Relaxed structures: HfZrTi2Si8

Biaxial strain was applied to HfZrTi2Si8 in the (001) plane. Positive strain is tensile. Indices refer to the conventional cell of the ordered crystal (Amm2). The atoms and the rest of the lattice relaxed, so that the only stress is the imposed one.

HfZrTi2Si8 (Amm2), -2% biaxial strain in the (001) plane, relaxed in r2SCAN:
{"group": "Amm2", "cell": {"a": 7.073, "b": 3.526, "c": 14.402}, "sites": [["Hf", "2b", 0.5, 0, 0.1079], ["Si", "2a", 0, 0, 0.4371], ["Si", "2a", 0, 0, 0.7575], ["Si", "2b", 0.5, 0, 0.4364], ["Si", "2b", 0.5, 0, 0.7564], ["Si", "4c", 0.2506, 0, 0.2571], ["Si", "4c", 0.2513, 0, 0.5453], ["Ti", "4c", 0.2503, 0, 0.8962], ["Zr", "2a", 0, 0, 0.1076]]}

HfZrTi2Si8 (Amm2), -2% biaxial strain in the (001) plane, relaxed in PBEsol:
{"group": "Amm2", "cell": {"a": 7.059, "b": 3.518, "c": 14.175}, "sites": [["Hf", "2b", 0.5, 0, 0.1069], ["Si", "2a", 0, 0, 0.4356], ["Si", "2a", 0, 0, 0.7572], ["Si", "2b", 0.5, 0, 0.4351], ["Si", "2b", 0.5, 0, 0.7564], ["Si", "4c", 0.2505, 0, 0.2567], ["Si", "4c", 0.2511, 0, 0.5473], ["Ti", "4c", 0.2503, 0, 0.897], ["Zr", "2a", 0, 0, 0.1067]]}

HfZrTi2Si8 (Amm2), -1% biaxial strain in the (001) plane, relaxed in r2SCAN:
{"group": "Amm2", "cell": {"a": 7.145, "b": 3.562, "c": 14.283}, "sites": [["Hf", "2b", 0.5, 0, 0.1071], ["Si", "2a", 0, 0, 0.437], ["Si", "2a", 0, 0, 0.7573], ["Si", "2b", 0.5, 0, 0.4365], ["Si", "2b", 0.5, 0, 0.7562], ["Si", "4c", 0.2507, 0, 0.2569], ["Si", "4c", 0.2512, 0, 0.546], ["Ti", "4c", 0.2504, 0, 0.8965], ["Zr", "2a", 0, 0, 0.107]]}

HfZrTi2Si8 (Amm2), -1% biaxial strain in the (001) plane, relaxed in PBEsol:
{"group": "Amm2", "cell": {"a": 7.131, "b": 3.554, "c": 14.046}, "sites": [["Hf", "2b", 0.5, 0, 0.106], ["Si", "2a", 0, 0, 0.4353], ["Si", "2a", 0, 0, 0.757], ["Si", "2b", 0.5, 0, 0.435], ["Si", "2b", 0.5, 0, 0.7562], ["Si", "4c", 0.2506, 0, 0.2565], ["Si", "4c", 0.251, 0, 0.5483], ["Ti", "4c", 0.2504, 0, 0.8975], ["Zr", "2a", 0, 0, 0.1059]]}

HfZrTi2Si8 (Amm2), +1% biaxial strain in the (001) plane, relaxed in r2SCAN:
{"group": "Amm2", "cell": {"a": 7.29, "b": 3.634, "c": 14.061}, "sites": [["Hf", "2b", 0.5, 0, 0.8943], ["Si", "2a", 0, 0, 0.243], ["Si", "2a", 0, 0, 0.5633], ["Si", "2b", 0.5, 0, 0.2441], ["Si", "2b", 0.5, 0, 0.5633], ["Si", "4c", 0.2509, 0, 0.7435], ["Si", "4c", 0.2512, 0, 0.4525], ["Ti", "4c", 0.2505, 0, 0.1028], ["Zr", "2a", 0, 0, 0.8943]]}

HfZrTi2Si8 (Amm2), +1% biaxial strain in the (001) plane, relaxed in PBEsol:
{"group": "Amm2", "cell": {"a": 7.275, "b": 3.626, "c": 13.831}, "sites": [["Hf", "2b", 0.5, 0, 0.8954], ["Si", "2a", 0, 0, 0.2433], ["Si", "2a", 0, 0, 0.5651], ["Si", "2b", 0.5, 0, 0.2442], ["Si", "2b", 0.5, 0, 0.565], ["Si", "4c", 0.2507, 0, 0.7438], ["Si", "4c", 0.251, 0, 0.4501], ["Ti", "4c", 0.2505, 0, 0.1019], ["Zr", "2a", 0, 0, 0.8954]]}

HfZrTi2Si8 (Amm2), +2% biaxial strain in the (001) plane, relaxed in r2SCAN:
{"group": "Amm2", "cell": {"a": 7.362, "b": 3.67, "c": 13.964}, "sites": [["Hf", "2b", 0.5, 0, 0.8949], ["Si", "2a", 0, 0, 0.2431], ["Si", "2a", 0, 0, 0.5634], ["Si", "2b", 0.5, 0, 0.2442], ["Si", "2b", 0.5, 0, 0.5633], ["Si", "4c", 0.251, 0, 0.7437], ["Si", "4c", 0.2511, 0, 0.4519], ["Ti", "4c", 0.2506, 0, 0.1026], ["Zr", "2a", 0, 0, 0.8949]]}

HfZrTi2Si8 (Amm2), +2% biaxial strain in the (001) plane, relaxed in PBEsol:
{"group": "Amm2", "cell": {"a": 7.347, "b": 3.662, "c": 13.729}, "sites": [["Hf", "2b", 0.5, 0, 0.896], ["Si", "2a", 0, 0, 0.2434], ["Si", "2a", 0, 0, 0.5653], ["Si", "2b", 0.5, 0, 0.2442], ["Si", "2b", 0.5, 0, 0.5651], ["Si", "4c", 0.2508, 0, 0.744], ["Si", "4c", 0.251, 0, 0.4494], ["Ti", "4c", 0.2506, 0, 0.1016], ["Zr", "2a", 0, 0, 0.8961]]}

HfZrTi2Si8 (Amm2), +2% biaxial strain in the (001) plane, other dimensions held, relaxed in r2SCAN:
{"group": "Amm2", "cell": {"a": 7.362, "b": 3.67, "c": 14.169}, "sites": [["Hf", "2b", 0.5, 0, 0.8941], ["Si", "2a", 0, 0, 0.2432], ["Si", "2a", 0, 0, 0.5626], ["Si", "2b", 0.5, 0, 0.2442], ["Si", "2b", 0.5, 0, 0.5626], ["Si", "4c", 0.2509, 0, 0.7437], ["Si", "4c", 0.2512, 0, 0.4527], ["Ti", "4c", 0.2505, 0, 0.1033], ["Zr", "2a", 0, 0, 0.8941]]}

HfZrTi2Si8 (Amm2), +2% biaxial strain in the (001) plane, other dimensions held, relaxed in PBEsol:
{"group": "Amm2", "cell": {"a": 7.347, "b": 3.662, "c": 13.931}, "sites": [["Hf", "2b", 0.5, 0, 0.8952], ["Si", "2a", 0, 0, 0.2434], ["Si", "2a", 0, 0, 0.5645], ["Si", "2b", 0.5, 0, 0.2443], ["Si", "2b", 0.5, 0, 0.5645], ["Si", "4c", 0.2508, 0, 0.7439], ["Si", "4c", 0.251, 0, 0.4502], ["Ti", "4c", 0.2506, 0, 0.1022], ["Zr", "2a", 0, 0, 0.8953]]}
